Relaxed structures: Cu6InSn

In Cu6InSn, a fraction x of the In atoms was replaced by Ga. Every composition used one cell of 16 atoms with 2 of these sites, and the atoms and the lattice relaxed.

Cu12InGaSn2 (P-6m2), relaxed in PBEsol (VASP) (doubtful: the k-mesh, or the interpolation on it, may be too coarse):
{"group": "P-6m2", "cell": {"a": 5.364, "c": 8.572}, "sites": [["Cu", "3j", 0.5082, 0.0164, 0], ["Cu", "3k", 0.5103, 0.0205, 0.5], ["Cu", "6n", 0.3433, 0.1716, 0.2432], ["Ga", "1a", 0, 0, 0], ["In", "1b", 0, 0, 0.5], ["Sn", "2h", "1/3", "2/3", 0.2507]]}
